Relaxed structures: ScGaAlN3

Films of ScGaAlN3 with (11-20) faces were cut to different thicknesses. Each has the bulk's composition, and bare surfaces. Indices refer to the conventional cell of the ordered crystal (P3m1). The in-plane lattice was held at the bulk's, and all atoms relaxed.

The (11-20) surface of ScGaAlN3 (P3m1), 4.8 Å film, relaxed in PBEsol:
18
Lattice="7.9923 0 0 0 5.5855 0 0 0 16.2248" pbc="T T F"
Sc 5.413 0.829 6.369
N 3.411 0.863 6.55
N 6.161 2.673 6.48
N 0.622 4.653 6.566
Ga 2.46 4.866 6.729
Al 7.916 2.978 6.758
Al 7.981 0.035 8.112
N 0.677 1.846 8.112
Ga 2.676 1.831 8.112
Sc 5.309 3.612 8.112
N 3.216 3.684 8.112
N 6.101 5.536 8.112
Al 7.916 2.978 9.467
Ga 2.46 4.866 9.496
N 3.411 0.863 9.675
N 6.161 2.673 9.745
N 0.622 4.653 9.659
Sc 5.413 0.829 9.856

The (11-20) surface of ScGaAlN3 (P3m1), 6.4 Å film, relaxed in PBEsol:
24
Lattice="7.9923 0 0 0 5.5855 0 0 0 17.8373" pbc="T T F"
Sc 5.421 0.858 6.332
N 6.151 2.699 6.468
N 3.429 0.845 6.601
N 0.649 4.641 6.618
Al 7.899 2.993 6.829
Ga 2.479 4.844 6.827
Ga 2.617 1.842 8.042
Al 0.005 0.038 8.086
N 0.642 1.857 8.119
N 3.23 3.671 8.127
Sc 5.317 3.66 8.069
N 6.119 5.565 8.054
N 3.23 0.878 9.71
N 0.642 4.65 9.718
Sc 5.317 0.867 9.769
Al 0.005 2.831 9.751
N 6.119 2.772 9.783
Ga 2.617 4.635 9.795
Al 7.899 0.2 11.008
Ga 2.479 2.052 11.01
N 0.649 1.848 11.22
N 3.429 3.637 11.236
N 6.151 5.492 11.369
Sc 5.421 3.651 11.505

The (11-20) surface of ScGaAlN3 (P3m1), 8.1 Å film, relaxed in PBEsol:
30
Lattice="7.9923 0 0 0 5.5855 0 0 0 19.4497" pbc="T T F"
Sc 5.422 0.86 6.303
N 6.184 2.689 6.427
N 3.435 0.873 6.612
N 0.658 4.643 6.635
Al 7.923 2.985 6.83
Ga 2.482 4.874 6.826
Sc 5.323 3.66 8.007
N 6.109 5.563 8.024
Al 7.989 0.027 8.123
N 0.646 1.85 8.145
Ga 2.625 1.843 8.102
N 3.234 3.683 8.14
N 3.222 0.902 9.725
Sc 5.33 0.877 9.725
Al 0.019 2.807 9.725
N 6.114 2.785 9.725
Ga 2.555 4.644 9.725
N 0.582 4.669 9.725
Al 7.989 0.027 11.327
N 0.646 1.85 11.305
Ga 2.625 1.843 11.348
N 3.234 3.683 11.309
Sc 5.323 3.66 11.442
N 6.109 5.563 11.425
Al 7.923 2.985 12.62
Ga 2.482 4.874 12.624
N 3.435 0.873 12.838
N 0.658 4.643 12.815
N 6.184 2.689 13.023
Sc 5.422 0.86 13.147

The (11-20) surface of ScGaAlN3 (P3m1), 9.7 Å film, relaxed in PBEsol:
36
Lattice="7.9923 0 0 0 5.5855 0 0 0 21.0621" pbc="T T F"
Sc 5.434 0.864 6.281
N 6.203 2.685 6.408
N 3.452 0.882 6.638
N 0.678 4.641 6.651
Al 7.935 2.986 6.842
Ga 2.499 4.879 6.851
Sc 5.323 3.664 7.975
N 6.127 5.557 7.991
Al 0.008 0.028 8.13
Ga 2.622 1.856 8.114
N 0.646 1.853 8.164
N 3.241 3.691 8.164
N 3.218 0.898 9.741
Sc 5.326 0.886 9.665
N 6.094 2.792 9.695
N 0.583 4.662 9.745
Al 7.99 2.808 9.759
Ga 2.554 4.638 9.774
Al 7.99 0.016 11.304
Ga 2.554 1.845 11.288
N 0.583 1.869 11.317
N 3.218 3.691 11.321
N 6.094 0 11.367
Sc 5.326 3.679 11.397
N 3.241 0.898 12.898
Al 0.008 2.82 12.932
N 0.646 4.646 12.898
Ga 2.622 4.649 12.948
Sc 5.323 0.871 13.087
N 6.127 2.764 13.071
Al 7.935 0.193 14.22
Ga 2.499 2.086 14.211
N 0.678 1.849 14.411
N 3.452 3.675 14.424
N 6.203 5.478 14.655
Sc 5.434 3.657 14.781
